Relaxed structures: Ca2Zn3InGa4

In Ca2Zn3InGa4, one Ca atom in 6 was replaced by Na, Zr or Hf. All runs used one cell of 30 atoms, in which the atoms and the lattice relaxed.

Ca2Zn3InGa4 (C222), relaxed in r2SCAN:
{"group": "C222", "cell": {"a": 5.936, "b": 5.956, "c": 11.19}, "sites": [["Ca", "4k", 0.25, 0.25, 0.7401], ["Ga", "2c", 0, 0.5, 0.5], ["Ga", "2d", 0, 0, 0.5], ["Ga", "4k", 0.25, 0.25, 0.1493], ["In", "2b", 0, 0.5, 0], ["Zn", "2a", 0, 0, 0], ["Zn", "4k", 0.25, 0.25, 0.3669]]}

Ca2Zn3InGa4 (C222), relaxed in PBEsol:
{"group": "C222", "cell": {"a": 5.895, "b": 5.917, "c": 11.131}, "sites": [["Ca", "4k", 0.25, 0.25, 0.7409], ["Ga", "2c", 0, 0.5, 0.5], ["Ga", "2d", 0, 0, 0.5], ["Ga", "4k", 0.25, 0.25, 0.1497], ["In", "2b", 0, 0.5, 0], ["Zn", "2a", 0, 0, 0], ["Zn", "4k", 0.25, 0.25, 0.3667]]}

Na substituting for Ca in Ca2Zn3InGa4 (C222), 1 in 6, relaxed in r2SCAN:
30
Lattice="4.2078 4.2212 0 -4.187 8.4217 0 0 0 11.1957" pbc="T T T"
In 2.099 2.112 0.004
In -2.09 6.318 0.005
In 2.115 6.324 0.004
Zn 0.014 8.429 -0.001
Ga -2.076 4.205 1.672
Ga 2.107 4.218 1.668
Ga -2.104 8.431 1.672
Na 0.003 2.107 2.934
Ca 0.026 6.317 2.908
Ca 0.002 10.54 2.908
Zn -2.082 4.205 4.114
Zn 2.107 4.218 4.103
Zn -2.098 8.431 4.114
Ga 0.018 4.232 5.607
Ga -2.09 6.318 5.599
Ga 2.096 6.315 5.598
Ga 0.014 8.429 5.598
Ga -2.068 10.542 5.598
Ga 0.009 12.625 5.607
Zn 0.003 2.107 7.07
Zn 0.002 6.335 7.097
Zn 0.026 10.523 7.097
Ca -2.091 4.212 8.286
Ca 2.107 4.218 8.287
Ca -2.089 8.423 8.286
Ga 0.003 2.107 9.517
Ga 0.009 6.333 9.525
Ga 0.018 10.524 9.525
Zn 0.008 4.223 11.168
Zn 0.019 12.634 11.168

Na substituting for Ca in Ca2Zn3InGa4 (C222), 1 in 6, relaxed in PBEsol:
30
Lattice="4.1765 4.1905 0 -4.153 8.3576 0 0 0 11.1674" pbc="T T T"
In 2.087 2.098 0
In -2.073 6.27 0.007
In 2.097 6.275 0
Zn 0.016 8.365 0.004
Ga -2.055 4.171 1.674
Ga 2.092 4.187 1.671
Ga -2.09 8.369 1.674
Na 0.004 2.091 2.925
Ca 0.026 6.273 2.896
Ca 0.006 10.458 2.896
Zn -2.065 4.174 4.1
Zn 2.092 4.187 4.093
Zn -2.08 8.366 4.1
Ga 0.017 4.202 5.598
Ga -2.073 6.27 5.583
Ga 2.081 6.271 5.587
Ga 0.016 8.365 5.582
Ga -2.05 10.46 5.587
Ga 0.014 12.529 5.598
Zn 0.004 2.091 7.057
Zn 0.001 6.29 7.082
Zn 0.03 10.441 7.082
Ca -2.073 4.181 8.27
Ca 2.092 4.187 8.272
Ca -2.073 8.36 8.27
Ga 0.004 2.091 9.485
Ga 0.008 6.292 9.493
Ga 0.024 10.439 9.493
Zn 0.01 4.193 11.132
Zn 0.022 12.538 11.132

Zr substituting for Ca in Ca2Zn3InGa4 (C222), 1 in 6, relaxed in r2SCAN:
30
Lattice="4.151 4.1524 0 -4.1542 8.308 0 0 0 11.1901" pbc="T T T"
In 2.08 2.095 0.007
In -2.078 6.231 0.035
In 2.07 6.21 0.007
Zn -0.002 8.307 0.037
Ga -1.978 4.096 1.695
Ga 2.075 4.153 1.711
Ga -2.177 8.366 1.695
Ca -0.014 6.261 2.911
Ca 0.01 10.352 2.911
Zr -0.001 2.077 3.061
Zn -2.036 4.119 4.081
Zn 2.075 4.153 4.069
Zn -2.119 8.342 4.081
Ga -0.002 8.307 5.548
Ga -0.02 0.049 5.58
Ga 2.025 2.093 5.576
Ga 0.019 4.104 5.58
Ga -2.078 6.231 5.553
Ga 2.125 6.213 5.576
Zn 0.001 6.233 7.046
Zn -0.005 10.381 7.046
Zn -0.001 2.077 7.129
Ca -2.078 4.16 8.26
Ca 2.075 4.153 8.305
Ca -2.078 8.301 8.26
Ga -0.001 2.077 9.529
Ga -0.014 6.252 9.503
Ga 0.01 10.361 9.503
Zn 0.016 4.146 11.183
Zn 4.134 4.16 11.183

Zr substituting for Ca in Ca2Zn3InGa4 (C222), 1 in 6, relaxed in PBEsol:
30
Lattice="4.1226 4.1252 0 -4.125 8.2528 0 0 0 11.1285" pbc="T T T"
In 2.061 2.08 0.012
Zn 0.018 4.116 0.001
Zn 4.104 4.135 0.001
In -2.063 6.189 0.037
In 2.061 6.171 0.012
Zn -0.002 8.252 0.051
Ga -1.969 4.074 1.694
Ga 2.061 4.126 1.707
Ga -2.157 8.305 1.694
Ca -0.01 6.217 2.889
Ca 0.007 10.287 2.889
Zr 0 2.063 2.965
Zn 2.061 4.126 4.047
Zn -2.021 4.091 4.063
Zn -2.105 8.287 4.063
Ga -0.021 0.048 5.546
Ga 2.011 2.08 5.541
Ga 0.021 4.078 5.546
Ga -2.063 6.189 5.526
Ga 2.111 6.171 5.541
Ga -0.002 8.252 5.521
Zn 0.004 6.191 7.014
Zn -0.007 10.313 7.014
Zn 0 2.063 7.09
Ca -2.06 4.131 8.223
Ca -2.066 8.247 8.223
Ca 2.061 4.126 8.263
Ga 0 2.063 9.47
Ga -0.012 6.212 9.45
Ga 0.009 10.292 9.45

Hf substituting for Ca in Ca2Zn3InGa4 (C222), 1 in 6, relaxed in r2SCAN:
30
Lattice="4.1488 4.1494 0 -4.1439 8.2939 0 0 0 11.2082" pbc="T T T"
Zn 0.003 8.296 0.04
In -2.071 6.221 0.051
Ga -1.934 4.062 1.697
Ga 2.075 4.149 1.708
Ga -2.208 8.379 1.697
Ca -0.01 6.258 2.91
Ca 0.017 10.333 2.91
Hf 0.001 2.074 3.209
Zn -2.026 4.106 4.081
Zn 2.075 4.149 4.068
Zn -2.116 8.335 4.081
Ga -2.071 6.221 5.548
Ga 0.003 8.296 5.546
Ga 2.035 2.092 5.592
Ga 0.022 4.11 5.593
Ga 4.129 4.188 5.593
Ga 2.115 6.206 5.592
Zn 0.001 2.074 7.133
Zn -0.002 6.228 7.056
Zn 0.009 10.363 7.056
Ca 2.075 4.149 8.322
Ca -2.066 8.287 8.269
Ca 2.072 8.304 8.269
Ga 0.001 2.074 9.539
Ga -0.021 6.247 9.512
Ga 0.028 10.344 9.512
In 2.087 2.097 11.2
Zn 0.02 4.147 11.173
Zn 4.131 4.15 11.173
In 2.063 6.2 11.2

Hf substituting for Ca in Ca2Zn3InGa4 (C222), 1 in 6, relaxed in PBEsol:
30
Lattice="4.1174 4.1196 0 -4.116 8.2377 0 0 0 11.152" pbc="T T T"
In -2.058 6.178 0.055
Zn 0.001 8.238 0.062
Ga -1.925 4.041 1.697
Ga 2.059 4.119 1.707
Ga -2.19 8.316 1.697
Ca -0.009 6.213 2.894
Ca 0.011 10.263 2.894
Hf 0 2.06 3.081
Zn 2.059 4.119 4.05
Zn -2.008 4.077 4.065
Zn -2.107 8.28 4.065
Ga -2.058 6.178 5.524
Ga 0.001 8.238 5.519
Ga 2.015 2.078 5.559
Ga 0.023 4.078 5.564
Ga 4.095 4.16 5.564
Ga 2.103 6.161 5.559
Zn -0.001 6.186 7.027
Zn 0.003 10.29 7.027
Zn 0 2.06 7.103
Ca -2.057 4.125 8.235
Ca -2.059 8.232 8.235
Ca 2.059 4.119 8.285
Ga 0 2.06 9.487
Ga -0.022 6.212 9.464
Ga 0.024 10.265 9.464
In 2.068 2.082 11.15
Zn 0.022 4.115 11.125
Zn 4.096 4.123 11.125
In 2.05 6.157 11.15
